Relaxed structures from a DFT study of Au on C's site in C (Fd-3m)

They can include metastable forms and reference structures, such as a clean host or a free molecule. Learned potentials proposed many of the starting structures, and made any amorphous part.

A periodic cell (AuC127, charge +1), relaxed in HSE06:
128
Lattice="7.1195 -7.1195 0 7.1195 0 7.1195 0 -7.1195 7.1195" pbc="T T T"
C 4.887 -3.986 1.341
C 3.146 -2.257 1.352
C 6.532 -5.646 1.485
C 1.477 -0.711 1.625
C 4.008 -4.893 2.228
C 2.23 -3.131 2.24
C 7.573 -8.542 2.325
C 5.769 -6.67 2.258
C 6.678 -7.575 3.148
C 4.886 -5.781 3.136
C 8.457 -5.791 3.144
C 3.126 -4.005 3.113
C 6.673 -3.981 3.14
C 4.903 -2.222 3.119
C 1.334 -2.273 3.173
C 3.149 -0.451 3.16
C 7.564 -10.23 4.008
C 5.776 -8.453 4.021
C 9.35 -8.462 4.031
C 4.013 -6.67 3.999
C 7.563 -6.677 4.026
C 2.231 -4.88 3.986
C 5.787 -4.891 4.017
C 4.011 -3.111 4.008
C 1.334 -3.948 4.844
C 6.674 -9.339 4.902
C 4.89 -7.559 4.905
C 8.459 -7.564 4.911
C 3.15 -5.77 4.856
C 6.676 -5.783 4.908
C 10.239 -5.783 4.904
C 4.903 -4 4.898
C 8.457 -4.004 4.904
C 3.126 -2.217 4.904
C 6.672 -2.24 4.877
C 4.886 -0.441 4.881
C 7.573 -11.919 5.692
C 2.254 -6.631 5.718
C 5.776 -10.221 5.788
C 9.349 -10.211 5.777
C 3.992 -8.446 5.793
C 7.562 -8.448 5.793
C 11.127 -8.449 5.789
C 5.781 -6.671 5.793
C 9.347 -6.671 5.794
C 4.017 -4.884 5.779
C 7.565 -4.894 5.793
C 5.788 -3.117 5.788
C 1.477 -5.511 6.392
C 6.532 -0.576 6.531
C 6.68 -11.098 6.664
C 4.89 -9.335 6.68
C 8.459 -9.331 6.676
C 6.674 -7.559 6.681
C 10.238 -7.56 6.68
C 3.106 -7.548 6.687
C 4.894 -5.78 6.678
C 8.457 -5.783 6.681
C 12.014 -5.784 6.68
C 3.146 -3.965 6.665
C 6.676 -4.007 6.681
C 10.238 -4.005 6.681
C 4.887 -2.236 6.676
C 8.454 -2.239 6.689
C 9.367 -11.951 7.529
Au 7.766 -13.79 7.569
C 5.773 -11.989 7.57
C 4.011 -10.238 7.57
C 7.562 -10.218 7.562
C 11.131 -10.222 7.566
C 2.249 -8.51 7.607
C 12.892 -8.472 7.566
C 5.781 -8.447 7.568
C 9.346 -8.447 7.567
C 3.999 -6.671 7.568
C 7.563 -6.67 7.568
C 11.126 -6.671 7.568
C 5.781 -4.894 7.569
C 9.346 -4.894 7.569
C 7.563 -3.124 7.574
C 8.454 -11.102 8.447
C 3.106 -5.793 8.449
C 6.676 -9.334 8.455
C 10.238 -9.337 8.455
C 4.894 -7.561 8.459
C 8.457 -7.559 8.455
C 12.014 -7.558 8.456
C 6.673 -5.782 8.456
C 10.238 -5.782 8.456
C 4.89 -4.006 8.457
C 8.459 -4.01 8.461
C 6.681 -2.243 8.472
C 11.111 -12.015 9.343
C 5.788 -10.224 9.349
C 9.344 -10.226 9.345
C 12.896 -10.239 9.348
C 11.126 -8.451 9.347
C 7.565 -8.447 9.343
C 5.78 -6.67 9.344
C 9.346 -6.67 9.342
C 7.562 -4.893 9.344
C 9.373 -13.829 9.418
C 7.568 -11.986 9.377
C 4.017 -8.457 9.357
C 10.23 -11.122 10.237
C 8.457 -9.337 10.233
C 12.013 -9.342 10.24
C 6.676 -7.558 10.229
C 10.239 -7.558 10.232
C 4.89 -5.782 10.232
C 8.459 -5.778 10.226
C 6.674 -4.002 10.234
C 11.132 -13.792 11.137
C 9.345 -12.012 11.136
C 12.895 -12.008 11.115
C 7.573 -10.23 11.128
C 11.119 -10.23 11.128
C 5.787 -8.451 11.119
C 9.345 -8.449 11.119
C 7.563 -6.665 11.111
C 12.013 -11.119 12.016
C 10.229 -9.338 12.019
C 8.457 -7.55 11.992
C 6.679 -5.767 11.989
C 12.889 -13.791 12.878
C 11.126 -12.01 12.909
C 9.344 -10.235 12.911
C 7.568 -8.474 12.878

A periodic cell (AuC127, net moment 1 μB), relaxed in HSE06:
128
Lattice="7.1195 -7.1195 0 7.1195 0 7.1195 0 -7.1195 7.1195" pbc="T T T"
C 4.88 -3.983 1.331
C 3.138 -2.258 1.34
C 6.531 -5.611 1.506
C 1.47 -0.709 1.602
C 4.003 -4.893 2.223
C 2.224 -3.132 2.233
C 7.569 -8.54 2.312
C 5.766 -6.659 2.256
C 6.674 -7.573 3.137
C 4.88 -5.786 3.133
C 8.45 -5.787 3.137
C 3.119 -4.008 3.108
C 6.677 -3.975 3.142
C 4.896 -2.222 3.112
C 1.326 -2.274 3.164
C 3.139 -0.449 3.15
C 7.56 -10.233 4.003
C 5.773 -8.452 4.014
C 9.343 -8.463 4.023
C 4.005 -6.669 3.997
C 7.558 -6.677 4.018
C 2.224 -4.883 3.983
C 5.782 -4.89 4.013
C 4.004 -3.113 4.003
C 1.326 -3.953 4.842
C 6.669 -9.34 4.896
C 4.884 -7.561 4.899
C 8.454 -7.564 4.904
C 3.139 -5.777 4.856
C 6.67 -5.785 4.902
C 10.237 -5.785 4.899
C 4.896 -4.004 4.894
C 8.454 -4.007 4.897
C 6.677 -2.252 4.864
C 3.119 -2.218 4.898
C 4.881 -0.44 4.873
C 7.569 -11.925 5.694
C 2.24 -6.633 5.721
C 5.773 -10.222 5.784
C 9.343 -10.213 5.773
C 11.122 -8.452 5.783
C 3.986 -8.447 5.788
C 7.558 -8.449 5.787
C 5.775 -6.673 5.788
C 9.343 -6.673 5.788
C 4.007 -4.887 5.776
C 7.561 -4.897 5.787
C 5.782 -3.123 5.78
C 1.47 -5.517 6.403
C 6.532 -0.614 6.501
C 6.674 -11.1 6.662
C 4.884 -9.336 6.675
C 8.454 -9.333 6.671
C 3.096 -7.552 6.683
C 6.668 -7.561 6.675
C 10.237 -7.561 6.674
C 4.887 -5.782 6.673
C 8.454 -5.785 6.675
C 12.021 -5.788 6.678
C 3.138 -3.967 6.666
C 6.67 -4.011 6.675
C 10.237 -4.009 6.675
C 4.881 -2.243 6.675
C 8.45 -2.245 6.677
C 9.359 -11.953 7.524
C 12.887 -8.484 7.55
Au 7.725 -13.792 7.563
C 5.767 -11.981 7.576
C 4.005 -10.238 7.567
C 7.558 -10.219 7.559
C 11.125 -10.227 7.559
C 2.239 -8.512 7.601
C 5.775 -8.448 7.563
C 9.343 -8.448 7.562
C 3.99 -6.673 7.563
C 7.559 -6.673 7.563
C 11.127 -6.673 7.563
C 5.775 -4.897 7.563
C 9.343 -4.898 7.564
C 7.558 -3.127 7.567
C 8.45 -11.1 8.448
C 12.021 -7.557 8.448
C 3.095 -5.794 8.443
C 6.67 -9.335 8.451
C 10.237 -9.337 8.45
C 4.887 -7.563 8.453
C 8.454 -7.561 8.45
C 6.668 -5.785 8.451
C 10.237 -5.784 8.451
C 4.884 -4.009 8.451
C 8.454 -4.013 8.454
C 6.674 -2.246 8.463
C 11.105 -12.018 9.337
C 5.782 -10.223 9.346
C 9.342 -10.225 9.339
C 12.892 -10.243 9.342
C 4.007 -8.459 9.35
C 7.561 -8.449 9.338
C 11.127 -8.45 9.339
C 5.775 -6.673 9.338
C 9.343 -6.672 9.338
C 7.558 -4.896 9.339
C 9.359 -13.832 9.405
C 7.553 -11.967 9.388
C 10.226 -11.124 10.232
C 8.454 -9.339 10.228
C 12.011 -9.344 10.234
C 6.67 -7.561 10.224
C 10.237 -7.561 10.226
C 4.884 -5.785 10.226
C 8.454 -5.781 10.222
C 6.669 -4.006 10.229
C 11.125 -13.797 11.129
C 9.342 -12.015 11.131
C 12.892 -12.013 11.111
C 7.566 -10.233 11.122
C 11.116 -10.233 11.123
C 5.782 -8.456 11.113
C 9.342 -8.45 11.114
C 7.559 -6.669 11.107
C 12.011 -11.121 12.012
C 10.226 -9.342 12.013
C 8.45 -7.558 11.989
C 6.674 -5.772 11.988
C 12.887 -13.806 12.87
C 11.127 -12.016 12.906
C 9.342 -10.241 12.906
C 7.553 -8.498 12.856

A periodic cell (AuC127, charge +3), relaxed in DD-RSH-CAM:
128
Lattice="7.1195 -7.1195 0 7.1195 0 7.1195 0 -7.1195 7.1195" pbc="T T T"
C 4.866 -3.969 1.355
C 3.146 -2.249 1.356
C 1.543 -0.637 1.532
C 6.472 -5.563 1.555
C 3.993 -4.886 2.234
C 2.23 -3.123 2.234
C 7.58 -8.488 2.266
C 5.751 -6.663 2.269
C 6.687 -7.556 3.138
C 8.458 -5.785 3.137
C 3.118 -3.999 3.121
C 1.349 -2.249 3.147
C 4.897 -2.22 3.116
C 3.147 -0.457 3.147
C 4.867 -5.766 3.151
C 6.656 -3.969 3.151
C 7.568 -10.23 4.009
C 5.787 -8.453 4.011
C 9.349 -8.455 4.02
C 4.006 -6.675 4.01
C 7.569 -6.669 4.021
C 2.23 -4.886 3.997
C 5.782 -4.888 4.024
C 4.009 -3.11 4.01
C 6.681 -9.339 4.899
C 4.902 -7.56 4.9
C 8.46 -7.561 4.906
C 3.146 -5.765 4.871
C 6.679 -5.78 4.907
C 10.237 -5.782 4.901
C 1.349 -3.973 4.87
C 4.897 -4.003 4.899
C 8.459 -4.004 4.901
C 6.656 -2.252 4.866
C 3.116 -2.222 4.897
C 4.867 -0.457 4.866
C 7.579 -11.972 5.751
C 5.787 -10.227 5.786
C 9.348 -10.219 5.784
C 4.012 -8.453 5.785
C 11.112 -8.455 5.783
C 7.567 -8.449 5.79
C 2.265 -6.667 5.756
C 5.789 -6.672 5.79
C 9.345 -6.67 5.791
C 4.019 -4.889 5.785
C 7.569 -4.894 5.791
C 5.782 -3.127 5.784
C 1.542 -5.586 6.485
C 6.473 -0.658 6.463
C 6.686 -11.1 6.682
C 4.902 -9.338 6.678
C 8.46 -9.333 6.678
C 3.141 -7.557 6.682
C 6.68 -7.561 6.678
C 10.23 -7.562 6.677
C 4.907 -5.781 6.678
C 8.458 -5.782 6.681
C 12 -5.786 6.684
C 3.147 -3.973 6.661
C 6.678 -4.01 6.677
C 10.238 -4.003 6.68
C 4.867 -2.253 6.661
C 8.457 -2.241 6.683
Au 7.536 -13.791 7.566
C 5.752 -11.97 7.573
C 9.385 -11.977 7.566
C 4.006 -10.229 7.563
C 7.569 -10.217 7.569
C 11.126 -10.231 7.574
C 2.265 -8.483 7.569
C 12.871 -8.491 7.563
C 5.789 -8.449 7.567
C 9.345 -8.448 7.569
C 4.021 -6.67 7.569
C 7.566 -6.672 7.567
C 11.114 -6.672 7.567
C 5.79 -4.893 7.57
C 9.346 -4.892 7.568
C 7.567 -3.125 7.567
C 8.458 -11.101 8.454
C 6.679 -9.332 8.458
C 10.237 -9.338 8.457
C 4.907 -7.561 8.458
C 8.458 -7.557 8.457
C 12 -7.554 8.453
C 3.139 -5.784 8.456
C 6.682 -5.782 8.457
C 10.233 -5.78 8.459
C 4.902 -4.003 8.457
C 8.46 -4.007 8.459
C 6.686 -2.24 8.454
C 12.907 -10.234 9.349
C 11.124 -8.452 9.35
C 7.569 -8.448 9.345
C 5.79 -6.669 9.345
C 9.346 -6.671 9.346
C 7.567 -4.892 9.347
C 9.385 -13.795 9.382
C 7.57 -11.973 9.385
C 11.132 -12.008 9.351
C 5.782 -10.215 9.351
C 9.35 -10.225 9.35
C 4.02 -8.453 9.35
C 10.239 -11.12 10.238
C 8.459 -9.337 10.235
C 12.02 -9.341 10.237
C 6.678 -7.562 10.229
C 10.238 -7.559 10.236
C 4.902 -5.783 10.236
C 8.46 -5.78 10.231
C 6.682 -4.002 10.237
C 11.126 -13.786 11.127
C 9.35 -12.009 11.132
C 12.907 -12.009 11.124
C 7.577 -10.23 11.128
C 11.128 -10.23 11.128
C 5.781 -8.454 11.112
C 9.35 -8.451 11.124
C 7.567 -6.672 11.114
C 12.02 -11.121 12.018
C 10.239 -9.341 12.018
C 8.457 -7.555 11.998
C 6.686 -5.785 11.999
C 12.87 -13.798 12.867
C 11.124 -12.009 12.906
C 9.349 -10.235 12.906
C 7.57 -8.488 12.871

A periodic cell (AuC127, charge +2, net moment 1 μB), relaxed in DD-RSH-CAM:
128
Lattice="7.1195 -7.1195 0 7.1195 0 7.1195 0 -7.1195 7.1195" pbc="T T T"
C 4.875 -3.975 1.347
C 3.148 -2.254 1.352
C 6.494 -5.599 1.521
C 1.522 -0.679 1.579
C 3.999 -4.889 2.231
C 2.229 -3.127 2.236
C 7.578 -8.512 2.291
C 5.758 -6.665 2.263
C 6.683 -7.565 3.14
C 4.875 -5.773 3.145
C 8.457 -5.789 3.139
C 3.12 -4.003 3.116
C 6.665 -3.974 3.146
C 4.9 -2.22 3.118
C 1.34 -2.261 3.159
C 3.149 -0.452 3.153
C 7.566 -10.23 4.008
C 5.782 -8.453 4.015
C 9.349 -8.457 4.025
C 4.009 -6.673 4.005
C 7.565 -6.673 4.022
C 2.23 -4.884 3.992
C 5.784 -4.889 4.02
C 4.008 -3.111 4.008
C 6.679 -9.338 4.901
C 4.897 -7.559 4.902
C 8.459 -7.562 4.908
C 3.149 -5.769 4.864
C 6.678 -5.782 4.906
C 10.237 -5.782 4.902
C 1.34 -3.961 4.858
C 4.9 -4.001 4.899
C 8.459 -4.004 4.902
C 3.12 -2.219 4.9
C 6.665 -2.247 4.871
C 4.875 -0.448 4.872
C 7.578 -11.949 5.726
C 2.262 -6.651 5.739
C 5.782 -10.224 5.786
C 9.349 -10.215 5.781
C 11.119 -8.452 5.786
C 4.003 -8.45 5.789
C 7.565 -8.448 5.792
C 5.786 -6.671 5.791
C 9.345 -6.67 5.792
C 4.019 -4.886 5.783
C 7.566 -4.893 5.791
C 5.784 -3.122 5.786
C 1.522 -5.543 6.437
C 6.494 -0.623 6.495
C 6.683 -11.1 6.674
C 4.897 -9.337 6.679
C 8.459 -9.332 6.677
C 3.124 -7.554 6.684
C 6.677 -7.559 6.68
C 10.234 -7.56 6.679
C 4.901 -5.78 6.678
C 8.457 -5.782 6.68
C 12.007 -5.785 6.682
C 3.148 -3.968 6.665
C 6.677 -4.008 6.679
C 10.237 -4.004 6.68
C 4.875 -2.247 6.669
C 8.456 -2.24 6.686
C 9.38 -11.963 7.55
Au 7.636 -13.79 7.568
C 5.759 -11.977 7.572
C 4.009 -10.234 7.565
C 7.565 -10.218 7.566
C 11.128 -10.227 7.571
C 2.26 -8.497 7.586
C 12.878 -8.483 7.564
C 5.786 -8.448 7.567
C 9.345 -8.447 7.568
C 4.01 -6.671 7.568
C 7.565 -6.671 7.568
C 11.12 -6.671 7.568
C 5.786 -4.894 7.569
C 9.345 -4.894 7.568
C 7.565 -3.124 7.571
C 8.456 -11.101 8.45
C 6.678 -9.333 8.457
C 10.237 -9.337 8.457
C 4.901 -7.561 8.458
C 8.457 -7.559 8.456
C 12.006 -7.556 8.454
C 3.124 -5.788 8.452
C 6.677 -5.782 8.456
C 10.234 -5.781 8.458
C 4.897 -4.005 8.457
C 8.459 -4.009 8.459
C 6.683 -2.241 8.463
C 11.123 -12.011 9.348
C 9.347 -10.226 9.348
C 12.902 -10.236 9.35
C 11.125 -8.451 9.348
C 7.566 -8.448 9.345
C 5.786 -6.67 9.345
C 9.345 -6.671 9.344
C 7.565 -4.894 9.345
C 9.381 -13.81 9.398
C 7.567 -11.979 9.38
C 5.784 -10.219 9.35
C 4.019 -8.455 9.353
C 10.235 -11.121 10.237
C 8.459 -9.337 10.234
C 12.017 -9.341 10.238
C 6.678 -7.559 10.23
C 10.237 -7.559 10.234
C 4.897 -5.782 10.234
C 8.459 -5.779 10.229
C 6.679 -4.003 10.235
C 11.129 -13.788 11.131
C 9.347 -12.01 11.133
C 12.902 -12.008 11.121
C 7.575 -10.23 11.128
C 11.124 -10.23 11.128
C 5.784 -8.452 11.116
C 9.347 -8.45 11.123
C 7.565 -6.668 11.114
C 12.017 -11.12 12.018
C 10.235 -9.34 12.018
C 8.457 -7.553 11.997
C 6.683 -5.777 11.996
C 12.877 -13.796 12.873
C 11.125 -12.01 12.908
C 9.347 -10.235 12.908
C 7.567 -8.482 12.875

A periodic cell (AuC127, charge +1, net moment 2 μB), relaxed in DD-RSH-CAM:
128
Lattice="7.1195 -7.1195 0 7.1195 0 7.1195 0 -7.1195 7.1195" pbc="T T T"
C 4.865 -3.978 1.335
C 3.149 -2.256 1.337
C 6.46 -5.617 1.505
C 1.552 -0.669 1.56
C 3.991 -4.892 2.227
C 2.226 -3.126 2.229
C 7.585 -8.502 2.274
C 5.735 -6.665 2.263
C 6.678 -7.565 3.126
C 4.864 -5.784 3.141
C 8.454 -5.795 3.125
C 3.114 -4.006 3.112
C 6.662 -3.984 3.135
C 1.333 -2.257 3.147
C 4.897 -2.224 3.113
C 3.149 -0.447 3.147
C 7.566 -10.234 4.004
C 5.782 -8.455 4.007
C 9.346 -8.459 4.016
C 4.005 -6.675 4
C 7.561 -6.677 4.011
C 2.227 -4.889 3.991
C 5.778 -4.894 4.013
C 4.004 -3.114 4.004
C 6.676 -9.344 4.894
C 4.897 -7.564 4.894
C 8.454 -7.566 4.899
C 3.15 -5.782 4.86
C 6.674 -5.785 4.898
C 10.23 -5.785 4.894
C 1.334 -3.972 4.86
C 4.897 -4.004 4.894
C 8.453 -4.006 4.896
C 3.114 -2.223 4.895
C 6.663 -2.244 4.873
C 4.866 -0.445 4.867
C 7.585 -11.966 5.734
C 2.275 -6.654 5.734
C 5.782 -10.232 5.783
C 9.346 -10.222 5.778
C 4.007 -8.454 5.783
C 7.561 -8.453 5.785
C 11.111 -8.456 5.781
C 5.785 -6.675 5.785
C 9.338 -6.674 5.785
C 4.018 -4.89 5.779
C 7.562 -4.895 5.785
C 5.778 -3.123 5.784
C 1.552 -5.563 6.445
C 6.466 -0.609 6.505
C 6.679 -11.114 6.673
C 4.897 -9.344 6.673
C 8.454 -9.339 6.672
C 3.131 -7.561 6.675
C 6.675 -7.564 6.674
C 10.226 -7.564 6.673
C 4.902 -5.783 6.673
C 8.453 -5.785 6.674
C 11.992 -5.785 6.674
C 3.149 -3.973 6.67
C 6.675 -4.008 6.674
C 10.23 -4.005 6.674
C 4.866 -2.25 6.672
C 8.454 -2.233 6.684
C 9.392 -11.969 7.543
Au 7.61 -13.79 7.567
C 5.737 -11.978 7.573
C 4.005 -10.237 7.562
C 7.561 -10.228 7.561
C 11.124 -10.23 7.565
C 2.274 -8.5 7.583
C 5.785 -8.453 7.563
C 9.338 -8.453 7.564
C 12.858 -8.488 7.555
C 4.014 -6.674 7.563
C 7.561 -6.674 7.564
C 11.109 -6.674 7.564
C 5.785 -4.895 7.564
C 9.338 -4.895 7.563
C 7.562 -3.12 7.566
C 8.453 -11.115 8.443
C 6.675 -9.341 8.453
C 10.23 -9.344 8.453
C 4.902 -7.565 8.454
C 8.452 -7.564 8.453
C 11.992 -7.563 8.454
C 3.131 -5.787 8.451
C 6.675 -5.784 8.453
C 10.226 -5.784 8.454
C 4.897 -4.004 8.453
C 8.454 -4.009 8.455
C 6.679 -2.234 8.455
C 11.126 -12.013 9.343
C 5.778 -10.225 9.343
C 9.34 -10.234 9.343
C 12.902 -10.236 9.344
C 4.018 -8.458 9.348
C 7.562 -8.453 9.341
C 11.114 -8.456 9.345
C 5.785 -6.673 9.342
C 9.338 -6.674 9.342
C 7.561 -4.895 9.342
C 9.394 -13.814 9.392
C 7.554 -11.993 9.365
C 10.232 -11.125 10.232
C 8.453 -9.343 10.231
C 12.013 -9.344 10.233
C 6.675 -7.563 10.229
C 10.23 -7.563 10.232
C 4.897 -5.784 10.233
C 8.454 -5.782 10.228
C 6.676 -4.004 10.232
C 11.125 -13.793 11.127
C 9.34 -12.014 11.124
C 12.902 -12.012 11.12
C 7.565 -10.234 11.123
C 11.12 -10.234 11.123
C 5.778 -8.453 11.114
C 9.34 -8.454 11.122
C 7.562 -6.672 11.116
C 12.013 -11.124 12.013
C 10.232 -9.343 12.014
C 8.454 -7.554 12.002
C 6.679 -5.783 12.001
C 12.857 -13.802 12.866
C 11.114 -12.012 12.901
C 9.34 -10.234 12.903
C 7.555 -8.474 12.882

A periodic cell (AuC127, net moment 3 μB), relaxed in DD-RSH-CAM:
128
Lattice="7.1195 -7.1195 0 7.1195 0 7.1195 0 -7.1195 7.1195" pbc="T T T"
C 4.864 -3.974 1.33
C 3.142 -2.251 1.332
C 6.465 -5.576 1.541
C 1.539 -0.648 1.539
C 3.992 -4.889 2.228
C 2.225 -3.122 2.228
C 7.584 -8.496 2.267
C 5.739 -6.654 2.266
C 6.678 -7.56 3.123
C 4.864 -5.786 3.143
C 8.452 -5.786 3.123
C 3.112 -4.004 3.112
C 6.675 -3.974 3.142
C 1.33 -2.252 3.143
C 4.895 -2.221 3.111
C 3.142 -0.441 3.141
C 7.567 -10.232 4.003
C 5.784 -8.452 4.005
C 9.345 -8.457 4.013
C 4.001 -6.67 4.003
C 7.562 -6.673 4.011
C 2.225 -4.889 3.994
C 5.777 -4.89 4.013
C 4.003 -3.113 4.003
C 6.675 -9.342 4.893
C 4.895 -7.562 4.893
C 8.454 -7.564 4.897
C 3.142 -5.785 4.865
C 6.673 -5.782 4.897
C 10.233 -5.784 4.894
C 1.33 -3.974 4.864
C 4.895 -4.005 4.895
C 8.453 -4.004 4.894
C 6.675 -2.252 4.864
C 3.112 -2.222 4.894
C 4.864 -0.44 4.863
C 7.584 -11.969 5.739
C 2.265 -6.652 5.74
C 5.784 -10.23 5.783
C 9.345 -10.223 5.779
C 4.005 -8.452 5.783
C 7.561 -8.451 5.784
C 11.111 -8.457 5.779
C 5.783 -6.673 5.784
C 9.34 -6.673 5.784
C 4.012 -4.89 5.78
C 7.562 -4.894 5.785
C 5.778 -3.123 5.78
C 1.538 -5.578 6.467
C 6.465 -0.65 6.465
C 6.677 -11.113 6.675
C 4.895 -9.342 6.673
C 8.455 -9.339 6.672
C 3.124 -7.561 6.675
C 6.674 -7.562 6.673
C 10.229 -7.564 6.672
C 4.899 -5.782 6.672
C 8.453 -5.783 6.673
C 12.003 -5.785 6.675
C 3.142 -3.975 6.675
C 6.673 -4.007 6.672
C 10.233 -4.003 6.674
C 4.864 -2.253 6.676
C 8.452 -2.233 6.675
C 9.384 -11.97 7.543
C 12.859 -8.495 7.545
Au 7.56 -13.792 7.563
C 5.739 -11.97 7.581
C 4.001 -10.232 7.565
C 7.562 -10.225 7.563
C 11.121 -10.233 7.56
C 2.265 -8.495 7.583
C 5.784 -8.452 7.562
C 9.34 -8.451 7.563
C 4.009 -6.673 7.563
C 7.561 -6.673 7.563
C 11.114 -6.673 7.563
C 5.784 -4.894 7.564
C 9.34 -4.894 7.563
C 7.562 -3.12 7.563
C 8.452 -11.112 8.45
C 6.673 -9.339 8.454
C 10.233 -9.342 8.452
C 4.899 -7.563 8.453
C 8.453 -7.562 8.452
C 12.003 -7.56 8.451
C 3.124 -5.785 8.451
C 6.674 -5.783 8.453
C 10.229 -5.781 8.454
C 4.895 -4.003 8.453
C 8.454 -4.007 8.454
C 6.677 -2.232 8.451
C 11.124 -12.013 9.343
C 5.777 -10.223 9.346
C 9.341 -10.229 9.342
C 12.903 -10.235 9.342
C 4.012 -8.456 9.346
C 7.562 -8.451 9.341
C 11.119 -8.452 9.342
C 5.783 -6.672 9.342
C 9.34 -6.673 9.341
C 7.561 -4.894 9.341
C 9.385 -13.813 9.385
C 7.544 -11.97 9.385
C 10.232 -11.123 10.232
C 8.453 -9.342 10.232
C 12.015 -9.342 10.232
C 6.673 -7.564 10.228
C 10.233 -7.561 10.232
C 4.895 -5.783 10.233
C 8.454 -5.782 10.229
C 6.675 -4.003 10.232
C 11.121 -13.795 11.122
C 9.341 -12.014 11.126
C 12.903 -12.013 11.12
C 7.561 -10.233 11.123
C 11.121 -10.232 11.123
C 5.777 -8.456 11.112
C 9.341 -8.451 11.119
C 7.562 -6.673 11.116
C 12.014 -11.123 12.013
C 10.232 -9.342 12.013
C 8.452 -7.56 12.002
C 6.677 -5.785 12.003
C 12.859 -13.811 12.859
C 11.119 -12.013 12.903
C 9.341 -10.236 12.904
C 7.544 -8.495 12.86

A periodic cell (AuC127, charge -1, net moment 2 μB), relaxed in DD-RSH-CAM:
128
Lattice="7.1195 -7.1195 0 7.1195 0 7.1195 0 -7.1195 7.1195" pbc="T T T"
C 4.873 -3.981 1.327
C 3.143 -2.257 1.331
C 6.486 -5.606 1.516
C 1.517 -0.69 1.584
C 3.998 -4.893 2.225
C 2.225 -3.128 2.231
C 7.586 -8.517 2.288
C 5.751 -6.656 2.26
C 6.677 -7.57 3.126
C 4.873 -5.792 3.138
C 8.453 -5.791 3.126
C 3.115 -4.008 3.11
C 6.679 -3.979 3.139
C 4.897 -2.223 3.112
C 3.144 -0.441 3.148
C 1.324 -2.265 3.155
C 7.568 -10.234 4.004
C 5.781 -8.453 4.01
C 9.345 -8.46 4.018
C 4.006 -6.67 3.999
C 7.561 -6.677 4.011
C 2.225 -4.888 3.99
C 5.781 -4.893 4.012
C 4.003 -3.114 4.004
C 6.674 -9.343 4.895
C 4.892 -7.564 4.896
C 8.454 -7.565 4.9
C 3.144 -5.787 4.859
C 6.674 -5.785 4.898
C 10.235 -5.785 4.896
C 1.324 -3.963 4.852
C 4.897 -4.006 4.896
C 8.455 -4.006 4.896
C 3.115 -2.22 4.898
C 6.679 -2.249 4.869
C 4.873 -0.437 4.87
C 7.586 -11.951 5.719
C 2.256 -6.636 5.731
C 5.781 -10.229 5.785
C 9.345 -10.22 5.777
C 7.561 -8.452 5.786
C 11.117 -8.455 5.782
C 3.997 -8.449 5.788
C 5.781 -6.674 5.786
C 9.342 -6.674 5.786
C 4.011 -4.89 5.779
C 7.562 -4.896 5.786
C 5.781 -3.122 5.782
C 1.517 -5.539 6.423
C 6.487 -0.623 6.492
C 6.678 -11.113 6.668
C 4.892 -9.342 6.674
C 8.454 -9.338 6.673
C 3.11 -7.558 6.679
C 6.672 -7.563 6.674
C 10.233 -7.563 6.674
C 4.894 -5.784 6.674
C 8.454 -5.785 6.674
C 12.012 -5.787 6.676
C 3.143 -3.971 6.676
C 6.673 -4.008 6.675
C 10.235 -4.007 6.675
C 4.873 -2.248 6.681
C 8.453 -2.235 6.68
C 9.375 -11.963 7.526
C 12.871 -8.488 7.545
Au 7.658 -13.793 7.563
C 5.752 -11.98 7.582
C 4.006 -10.238 7.568
C 7.561 -10.227 7.561
C 11.125 -10.229 7.559
C 2.256 -8.504 7.601
C 5.781 -8.452 7.564
C 9.342 -8.452 7.563
C 3.999 -6.674 7.564
C 7.561 -6.674 7.564
C 11.121 -6.674 7.564
C 5.781 -4.896 7.563
C 9.342 -4.896 7.564
C 7.561 -3.121 7.566
C 8.453 -11.113 8.447
C 3.11 -5.79 8.448
C 6.674 -9.34 8.452
C 10.235 -9.342 8.452
C 4.894 -7.564 8.453
C 8.454 -7.563 8.453
C 12.012 -7.561 8.451
C 6.672 -5.785 8.453
C 10.233 -5.785 8.453
C 4.891 -4.006 8.453
C 8.454 -4.01 8.454
C 6.678 -2.235 8.459
C 11.116 -12.018 9.339
C 5.781 -10.226 9.345
C 9.341 -10.231 9.34
C 12.901 -10.239 9.342
C 4.011 -8.458 9.348
C 7.562 -8.452 9.341
C 11.123 -8.452 9.341
C 5.781 -6.674 9.341
C 9.342 -6.674 9.341
C 7.561 -4.896 9.341
C 9.376 -13.831 9.396
C 7.545 -11.979 9.379
C 10.231 -11.125 10.232
C 8.455 -9.342 10.231
C 12.014 -9.344 10.233
C 6.674 -7.563 10.229
C 10.236 -7.563 10.231
C 4.892 -5.784 10.231
C 8.454 -5.783 10.227
C 6.674 -4.005 10.232
C 11.125 -13.798 11.128
C 9.341 -12.017 11.126
C 12.901 -12.015 11.118
C 7.563 -10.234 11.123
C 11.12 -10.234 11.123
C 5.781 -8.455 11.115
C 9.341 -8.45 11.12
C 7.561 -6.671 11.116
C 12.014 -11.124 12.013
C 10.231 -9.342 12.015
C 8.453 -7.557 12.002
C 6.678 -5.779 12.001
C 12.871 -13.812 12.867
C 11.123 -12.016 12.905
C 9.341 -10.236 12.907
C 7.545 -8.488 12.867
